Relaxed structures: MgCdO2

In MgCdO2, every Cd atom was replaced by Ca or Hg. Each began in the structure of MgCdO2, and the atoms and the lattice relaxed within its symmetry.

MgCdO2 (Pmmn), relaxed in LDA (ABINIT):
{"group": "Pmmn", "origin": 2, "cell": {"a": 3.085, "b": 4.437, "c": 6.332}, "sites": [["Cd", "2a", 0.25, 0.25, 0.3696], ["Mg", "2a", 0.25, 0.25, 0.8842], ["O", "2b", 0.25, 0.75, 0.3469], ["O", "2b", 0.25, 0.75, 0.899]]}

MgCaO2 (Pmmn), relaxed in LDA (ABINIT):
{"group": "Pmmn", "origin": 2, "cell": {"a": 3.106, "b": 4.526, "c": 6.295}, "sites": [["Ca", "2a", 0.25, 0.25, 0.3656], ["Mg", "2a", 0.25, 0.25, 0.8828], ["O", "2b", 0.25, 0.75, 0.3544], ["O", "2b", 0.25, 0.75, 0.8969]]}

MgHgO2 (Pmmn), relaxed in LDA (ABINIT):
{"group": "Pmmn", "origin": 2, "cell": {"a": 3.16, "b": 4.114, "c": 7.225}, "sites": [["Hg", "2a", 0.25, 0.25, 0.3531], ["Mg", "2a", 0.25, 0.25, 0.9011], ["O", "2b", 0.25, 0.75, 0.3037], ["O", "2b", 0.25, 0.75, 0.9114]]}

MgCaO2 (Pmmn), held on the lattice of MgCdO2, relaxed in r2SCAN (VASP):
{"group": "Pmmn", "origin": 2, "cell": {"a": 3.119, "b": 4.513, "c": 6.427}, "sites": [["Ca", "2a", 0.25, 0.25, 0.365], ["Mg", "2a", 0.25, 0.25, 0.8849], ["O", "2b", 0.25, 0.75, 0.351], ["O", "2b", 0.25, 0.75, 0.8988]]}

MgCaO2 (Pmmn), held on the lattice of MgCdO2, relaxed in PBEsol (VASP):
{"group": "Pmmn", "origin": 2, "cell": {"a": 3.124, "b": 4.505, "c": 6.414}, "sites": [["Ca", "2a", 0.25, 0.25, 0.3651], ["Mg", "2a", 0.25, 0.25, 0.8839], ["O", "2b", 0.25, 0.75, 0.3531], ["O", "2b", 0.25, 0.75, 0.8972]]}

MgCaO2 (Pmmn), held on the lattice of MgCdO2, relaxed in LDA (ABINIT):
{"group": "Pmmn", "origin": 2, "cell": {"a": 3.085, "b": 4.437, "c": 6.333}, "sites": [["Ca", "2a", 0.25, 0.25, 0.3654], ["Mg", "2a", 0.25, 0.25, 0.8835], ["O", "2b", 0.25, 0.75, 0.3536], ["O", "2b", 0.25, 0.75, 0.8968]]}
